Relaxed structures: TiAgCu4

One point defect at a time was put into TiAgCu4: Ti vacancy; Cu vacancy; Ag-on-Cu antisite. The perfect cell has 24 atoms. Its lattice was held, and the atoms relaxed.

TiAgCu4 (F-43m), relaxed in PBEsol:
{"group": "F-43m", "cell": {"a": 6.773}, "sites": [["Ag", "4d", 0.25, 0.25, 0.75], ["Cu", "16e", 0.125, 0.125, 0.375], ["Ti", "4a", 0, 0, 0]]}

TiAgCu4 (F-43m), relaxed in r2SCAN+SOC:
{"group": "F-43m", "cell": {"a": 6.809}, "sites": [["Ag", "4d", 0.25, 0.25, 0.75], ["Cu", "16e", 0.125, 0.125, 0.375], ["Ti", "4a", 0, 0, 0]]}

A neutral Ti vacancy in TiAgCu4 (F-43m), 24-atom cell, relaxed in r2SCAN:
{"group": "P-43m", "cell": {"a": 6.81}, "sites": [["Ag", "4e", 0.2483, 0.2483, 0.7517], ["Cu", "4e", 0.3752, 0.3752, 0.3752], ["Cu", "12i", 0.1263, 0.1263, 0.3775], ["Ti", "3c", 0, 0.5, 0.5]]}

A neutral Ti vacancy in TiAgCu4 (F-43m), 24-atom cell, relaxed in PBEsol:
{"group": "P-43m", "cell": {"a": 6.773}, "sites": [["Ag", "4e", 0.2489, 0.2489, 0.7511], ["Cu", "4e", 0.3751, 0.3751, 0.3751], ["Cu", "12i", 0.126, 0.126, 0.377], ["Ti", "3c", 0, 0.5, 0.5]]}

A neutral Ti vacancy in TiAgCu4 (F-43m), 24-atom cell, relaxed in r2SCAN+SOC:
{"group": "P-43m", "cell": {"a": 6.809}, "sites": [["Ag", "4e", 0.2483, 0.2483, 0.7517], ["Cu", "4e", 0.3752, 0.3752, 0.3752], ["Cu", "12i", 0.1262, 0.1262, 0.3774], ["Ti", "3c", 0, 0.5, 0.5]]}

A neutral Cu vacancy in TiAgCu4 (F-43m), 24-atom cell, relaxed in r2SCAN:
{"group": "R3m", "cell": {"a": 9.63, "c": 11.795}, "sites": [["Ag", "3a", 0, 0, 0.2514], ["Ag", "9b", 0.1677, 0.3354, 0.5826], ["Cu", "9b", 0.0824, 0.1647, 0.7818], ["Cu", "9b", 0.1649, 0.0825, 0.4678], ["Cu", "9b", 0.1668, 0.3337, 0.9581], ["Cu", "18c", 0.0826, 0.4157, 0.7913], ["Ti", "3a", 0, 0, 0.9977], ["Ti", "9b", 0.0085, 0.5042, 0.0023]]}

A neutral Cu vacancy in TiAgCu4 (F-43m), 24-atom cell, relaxed in PBEsol:
{"group": "R3m", "cell": {"a": 9.579, "c": 11.732}, "sites": [["Ag", "3a", 0, 0, 0.2518], ["Ag", "9b", 0.1682, 0.3364, 0.5823], ["Cu", "9b", 0.0824, 0.1648, 0.7809], ["Cu", "9b", 0.165, 0.0825, 0.4688], ["Cu", "9b", 0.1669, 0.3338, 0.9582], ["Cu", "18c", 0.0826, 0.4157, 0.7914], ["Ti", "3a", 0, 0, 0.9977], ["Ti", "9b", 0.0084, 0.5042, 0.0021]]}

A neutral Cu vacancy in TiAgCu4 (F-43m), 24-atom cell, relaxed in r2SCAN+SOC:
{"group": "R3m", "cell": {"a": 9.63, "c": 11.794}, "sites": [["Ag", "3a", 0, 0, 0.2514], ["Ag", "9b", 0.1677, 0.3354, 0.5826], ["Cu", "9b", 0.0823, 0.1647, 0.7819], ["Cu", "9b", 0.1649, 0.0825, 0.4678], ["Cu", "9b", 0.1669, 0.3338, 0.9581], ["Cu", "18c", 0.0826, 0.4157, 0.7913], ["Ti", "3a", 0, 0, 0.9976], ["Ti", "9b", 0.0084, 0.5042, 0.0023]]}

A neutral Ag-on-Cu antisite in TiAgCu4 (F-43m), 24-atom cell, relaxed in r2SCAN:
{"group": "R3m", "cell": {"a": 9.63, "c": 11.795}, "sites": [["Ag", "3a", 0, 0, 0.2474], ["Ag", "3a", 0, 0, 0.6246], ["Ag", "9b", 0.1684, 0.3368, 0.5834], ["Cu", "9b", 0.0002, 0.5001, 0.625], ["Cu", "9b", 0.084, 0.168, 0.7978], ["Cu", "9b", 0.168, 0.084, 0.4519], ["Cu", "18c", 0.0832, 0.4165, 0.7917], ["Ti", "3a", 0, 0, 0.0023], ["Ti", "9b", 0.0061, 0.503, 0.0003]]}

A neutral Ag-on-Cu antisite in TiAgCu4 (F-43m), 24-atom cell, relaxed in PBEsol:
{"group": "R3m", "cell": {"a": 9.579, "c": 11.732}, "sites": [["Ag", "3a", 0, 0, 0.2474], ["Ag", "3a", 0, 0, 0.6247], ["Ag", "9b", 0.1683, 0.3367, 0.5835], ["Cu", "9b", 0.0001, 0.5001, 0.625], ["Cu", "9b", 0.0839, 0.1679, 0.7978], ["Cu", "9b", 0.1679, 0.0839, 0.4521], ["Cu", "18c", 0.0833, 0.4166, 0.7917], ["Ti", "3a", 0, 0, 0.0021], ["Ti", "9b", 0.0054, 0.5027, 0.0002]]}

A neutral Ag-on-Cu antisite in TiAgCu4 (F-43m), 24-atom cell, relaxed in r2SCAN+SOC:
{"group": "R3m", "cell": {"a": 9.63, "c": 11.794}, "sites": [["Ag", "3a", 0, 0, 0.2474], ["Ag", "3a", 0, 0, 0.6246], ["Ag", "9b", 0.1684, 0.3368, 0.5834], ["Cu", "9b", 0.0002, 0.5001, 0.625], ["Cu", "9b", 0.084, 0.168, 0.7978], ["Cu", "9b", 0.168, 0.084, 0.452], ["Cu", "18c", 0.0832, 0.4165, 0.7917], ["Ti", "3a", 0, 0, 0.0023], ["Ti", "9b", 0.006, 0.503, 0.0003]]}
